Relaxed structures: CdS

In CdS, one S atom in 16 was replaced by P, Sb or Bi. All runs used one cell of 32 atoms, in which the atoms and the lattice relaxed.

P substituting for S in CdS (Fm-3m), 1 in 16, relaxed in PBEsol (GPAW):
{"group": "R3m", "cell": {"a": 15.255, "c": 9.345}, "sites": [["Cd", "3a", 0, 0, 0.4996], ["Cd", "9b", 0.0831, 0.1662, 0.1665], ["Cd", "9b", 0.1631, 0.0815, 0.8373], ["Cd", "9b", 0.1667, 0.3335, 0.8334], ["Cd", "18c", 0.0834, 0.4166, 0.1676], ["P", "3a", 0, 0, 0.0165], ["S", "9b", 0.0051, 0.5025, 0.9961], ["S", "9b", 0.0826, 0.1652, 0.6695], ["S", "9b", 0.1705, 0.0852, 0.3409], ["S", "18c", 0.083, 0.4138, 0.6615]]}

Sb substituting for S in CdS (Fm-3m), 1 in 16, spin-polarized, relaxed in PBEsol (GPAW):
{"group": "Im-3m", "cell": {"a": 10.861}, "sites": [["Cd", "8c", 0.25, 0.25, 0.25], ["Cd", "12d", 0, 0.25, 0.5], ["Cd", "12e", 0, 0, 0.2605], ["S", "6b", 0, 0, 0.5], ["S", "24h", 0, 0.2529, 0.2529], ["Sb", "2a", 0, 0, 0]]}

Bi substituting for S in CdS (Fm-3m), 1 in 16, spin-polarized, relaxed in PBEsol (GPAW):
{"group": "Im-3m", "cell": {"a": 10.887}, "sites": [["Bi", "2a", 0, 0, 0], ["Cd", "8c", 0.25, 0.25, 0.25], ["Cd", "12d", 0, 0.25, 0.5], ["Cd", "12e", 0, 0, 0.264], ["S", "6b", 0, 0, 0.5], ["S", "24h", 0, 0.2532, 0.2532]]}
